Fe2Co2MnNi (P4/mmm)

This crystal was modelled from Fe2Co2PtNi (P4/mmm; itself made from CoFe by substitution) by replacing Pt by Mn.

PBE: plane-wave DFT (Quantum ESPRESSO), gave the structure
MACE-MPA-0: machine-learned potential, relaxed for itself
AM05: plane-wave DFT (VASP), at the PBE geometry
PBEsol: all-electron DFT (FLEUR), at the PBE geometry

Computing times, on virtual CPUs of a shared server
Method | k-points | One run
PBE (Quantum ESPRESSO) | 12×12×4 | 2.8 min on 8 CPUs
AM05 (VASP) | 12×12×4 | not given
PBEsol (FLEUR) | 12×12×4 | not given
MACE-MPA-0 | n/a | under 1 s on 1 CPU
One run is the wall time to compute the 6-atom cell from scratch, at fixed geometry with those k-points, plus any analysis of its bands, orbitals and charges, which differs between methods.

The density of states is a broadened average over interpolated bands, and can be 20% or more from the value at the Fermi level itself. The formation energy's elemental references include antiferromagnetic fcc Mn. The spins were started parallel, and another order may lie lower.

Property | Method and value
Formation energy (eV/atom) | PBE gives −0.019, MACE-MPA-0 gives 0.016
Spin moment per atom (μB) | PBE gives 2.19, AM05 gives 2.16, PBEsol gives 2.15
Volume per atom (Å³) | PBE gives 11.73, MACE-MPA-0 gives 11.82
Bulk modulus (GPa) | MACE-MPA-0 gives 177
Density of states at E_F (states/eV per atom) | PBE gives 0.87, AM05 gives 0.95, PBEsol gives 0.95

It has no band gap in PBE, and the states at the Fermi level are mainly Fe d and Ni d.

At 0 K, MACE-MPA-0 finds no imaginary vibration in a supercell of 24 atoms.

The crystal is tetragonal (P4/mmm). Its primitive cell in extended XYZ format, in Å:
6
Lattice="2.8791 0 0 0 2.8791 0 0 0 8.488" pbc="T T T"
Fe 0 0 5.665
Fe 0 0 2.823
Co 1.44 1.44 1.481
Co 1.44 1.44 7.007
Ni 1.44 1.44 4.244
Mn 0 0 0